SrPt2Cu3 (P6/mmm)

This crystal was built from SrPt2Au3 (P6/mmm) by replacing Au by Cu.

Method
r2SCAN: meta-GGA DFT, gave the structure
HSE06: hybrid DFT, relaxed for itself

Computing times, on virtual CPUs of a shared AMD EPYC server
Method | k-points | One run
r2SCAN | 8×8×8 | 28 s on 1 CPU
r2SCAN+SOC | 8×8×8 | 80 s on 1 CPU
HSE06 | 7×7×7 | 31 s on 6 CPUs
One run is the wall time to compute the 6-atom cell from scratch, at fixed geometry with those k-points, plus any analysis of its bands, orbitals and charges, which differs between methods.

The plasma energy is the unscreened one, from the bands' slopes on the Fermi surface, which was sampled on a fine grid of its own, and not on the k-mesh. It is not the plasmon's energy, which is shifted by transitions between bands. Among metals that have been measured, Drude fits to optical data mostly come within 10% of such values for simple and noble metals. They are up to about 40% lower for transition metals and their compounds, and lower still for strongly correlated ones. The mean over directions is a root mean square. Spin-orbit coupling can matter with Pt: in tests on metals with 5d elements, it lowered the plasma energy by 5% typically and 17% at most. The product ρλ of resistivity and mean free path follows from the Fermi surface alone, which was sampled on a fine grid of its own, and not on the k-mesh. It assumes one mean free path λ for all electrons, and gives neither ρ nor λ by itself. The smaller it is, the less resistivity a thin film's or wire's surfaces add. As a guide to real films it is rough: among metals that have been measured, fits to resistivity against thickness match it for some, and are larger for most, at times tenfold. The mean over directions is a harmonic one. Spin-orbit coupling can matter with Pt: in tests on W and Pt, it raised ρλ by 10 to 25%. HSE06 tends to make a metal's bands too wide and its moments too large, so a GGA is often nearer to measurement.

Structure
The crystal is hexagonal (P6/mmm). Its primitive cell in fractional coordinates:
a, b, c = 5.317, 5.317, 4.144 Å; α, β, γ = 90°, 90°, 120°
Sr 0 0 0
Pt 0.3333 0.6667 0
Pt 0.6667 0.3333 0
Cu 0.5 0 0.5
Cu 0.5 0.5 0.5
Cu 0 0.5 0.5

Properties
Method | Formation energy (eV/atom) | Volume per atom (Å³) | Drude plasma energy (mean over directions), in eV | Resistivity times mean free path, ρλ (mean over directions), in 10⁻¹⁶ Ω m²
r2SCAN | −0.382 | 16.91 | 5.20 | 14.0
HSE06 | −0.401 | 17.25 | n/a | n/a

It has no band gap in r2SCAN. It has none in HSE06 either.

Stability
At 0 K, r2SCAN finds no imaginary vibration at the zone centre, though the machine-learned potential SevenNet-l3i5 finds a vibration that is very soft or unstable.